Crystal record: Ti5V3O16 (P1)

This crystal was derived from TiO2 (Pbca) by replacing 37.5% of the Ti by V in an ordered pattern.

Method
We optimised the atoms and lattice with plane-wave r2SCAN in our DFT code. We then ran the hybrid HSE06 (our DFT code) on the result.

Computing times, on virtual CPUs of a shared AMD EPYC server
Method | k-points | One run
r2SCAN (our DFT code) | 6×3×6 | 5.2 min on 8 CPUs
r2SCAN (VASP) | 6×3×6 | not given
r2SCAN (our DFT code, second run) | 6×3×6 | 3.5 min on 2 CPUs
HSE06 (our DFT code) | 6×3×6 | 8 min on 16 CPUs
HSE12s (our DFT code) | 6×3×6 | 4.1 min on 16 CPUs
PBEsol+DMFT (w2dynamics) | 8×6×4 | not given
One run is the wall time to compute the 24-atom cell from scratch, at fixed geometry with those k-points, plus any analysis of its bands, orbitals and charges, which differs between methods. DMFT's k-points and times are for primitive cells, which can have fewer atoms, and one run covers its bands and all the iterations of its loop.

The spins were started parallel, and another order may lie lower.

Structure
The crystal is triclinic (P1). Its primitive cell in extended XYZ format, in Å:
24
Lattice="5.1228 0.0129 0.0048 0.0229 9.1387 0.0033 0.0051 0.0019 5.4024" pbc="T T T"
O 0.157 2.104 3.293
O 4.956 7.038 2.112
O 2.439 7.045 0.631
O 2.747 2.1 4.788
O 2.718 2.487 2.083
O 2.375 6.66 3.32
O 5.01 6.663 4.797
O 0.219 2.462 0.614
O 0.937 0.098 4.613
O 4.199 9.05 0.84
O 1.63 9.047 1.925
O 3.52 0.035 3.492
O 3.54 4.471 0.753
O 1.592 4.611 4.62
O 4.169 4.687 3.466
O 0.993 4.523 1.916
V 0.748 5.723 3.165
V 1.852 3.447 0.464
V 3.313 8.001 2.238
Ti 4.344 3.41 2.165
Ti 3.359 5.813 4.863
Ti 1.792 1.203 3.237
Ti 4.432 1.212 4.96
Ti 0.769 7.952 0.573

Stability
At 0 K, the machine-learned potential MACE-MPA-0 finds no imaginary vibration at the zone centre. Its r2SCAN energy of mixing from TiO2 and VO2 in the Pbca structure is +13 meV/atom.

Properties
Property | r2SCAN | HSE06
Band gap (eV) | 0.42 | 2.34
Formation energy (eV/atom) | −3.051 | n/a
Spin moment per atom (μB) | 0.12 | 0.12
Volume per atom (Å³) | 10.54 | n/a

In r2SCAN the valence edge is mainly V d; the conduction edge is mainly V d. The hybrid HSE12s in our DFT code disagrees on the band gap, giving 3.12 eV. Dynamical mean-field theory (PBEsol+DMFT in w2dynamics; U = 5.8 eV and J = 0.64 eV on V d; a static U of 8 eV on O p) describes the paramagnet at 600 K. Such results depend on U and J, and a gap is typically 0.6 eV off. The paramagnet is an insulator, whose states are 82% V d just below the gap and 71% just above. It has a gap of about 0.4 eV and unscreened d moments of up to 1.0 μB.